Relaxed structures: Si8C5Ge3

One point defect at a time was put into Si8C5Ge3: C vacancy (site 4 of 4); Si vacancy (3-fold site); Si vacancy (4-fold site). The perfect cell has 32 atoms. Its lattice was held, and the atoms relaxed.

Si8C5Ge3 (P-4), relaxed in PBEsol (VASP):
{"group": "P-4", "cell": {"a": 4.807, "c": 9.418}, "sites": [["C", "1b", 0, 0, 0.5], ["C", "1c", 0.5, 0.5, 0], ["C", "1d", 0.5, 0.5, 0.5], ["C", "2g", 0, 0.5, 0.7327], ["Ge", "1a", 0, 0, 0], ["Ge", "2g", 0, 0.5, 0.2538], ["Si", "4h", 0.2162, 0.2723, 0.6077], ["Si", "4h", 0.2403, 0.6756, 0.8694]]}

A neutral C vacancy (site 4 of 4) in Si8C5Ge3 (P-4), 32-atom cell, relaxed in PBEsol (VASP):
{"group": "I-4", "cell": {"a": 6.799, "c": 18.836}, "sites": [["C", "2d", 0, 0.5, 0.75], ["C", "4e", 0, 0, 0.2465], ["C", "4f", 0, 0.5, 0.0018], ["C", "8g", 0.2438, 0.2524, 0.6328], ["Ge", "2a", 0, 0, 0], ["Ge", "2b", 0, 0, 0.5], ["Ge", "8g", 0.245, 0.2531, 0.3716], ["Si", "8g", 0.0277, 0.7532, 0.8048], ["Si", "8g", 0.0345, 0.7733, 0.3032], ["Si", "8g", 0.0367, 0.2839, 0.564], ["Si", "8g", 0.0443, 0.2823, 0.0662]]}

A neutral Si vacancy (4-fold site) in Si8C5Ge3 (P-4), 32-atom cell, relaxed in PBEsol (VASP):
31
Lattice="4.8073 4.8073 0 4.8073 -4.8073 0 -4.8073 0 -9.4178" pbc="T T T"
Ge 0.11 0.05 -9.401
C -2.385 2.403 -9.387
Ge 4.597 0.339 -9.057
Si -1.52 1.147 -8.189
Si 1.551 3.694 -8.243
Si 1.603 -1.177 -8.134
Ge -0.105 -2.662 -7.261
Ge 0.078 2.362 -7.035
C -2.385 -0.022 -6.93
C 2.398 -0.239 -6.765
Si 1.309 -3.79 -5.752
Si -1.325 -1.164 -5.842
Si 1.378 0.946 -5.775
Si 3.535 -1.147 -5.658
C 0 -0.101 -4.786
C 2.409 -2.497 -4.674
C 4.815 -0.01 -4.673
C 2.407 2.371 -4.739
Si 3.774 -3.591 -3.708
Si 1.044 -1.341 -3.705
Si 5.883 -1.339 -3.703
Si 3.763 1.362 -3.678
C 4.823 -2.447 -2.552
C 4.759 2.495 -2.452
Ge 2.362 0.046 -2.407
Ge 7.178 0.017 -2.356
Si 3.752 -1.46 -1.307
Si 5.984 1.674 -1.242
Si 1.131 1.548 -1.149
Si 3.628 3.389 -1.085
C 2.316 -2.01 -0.271
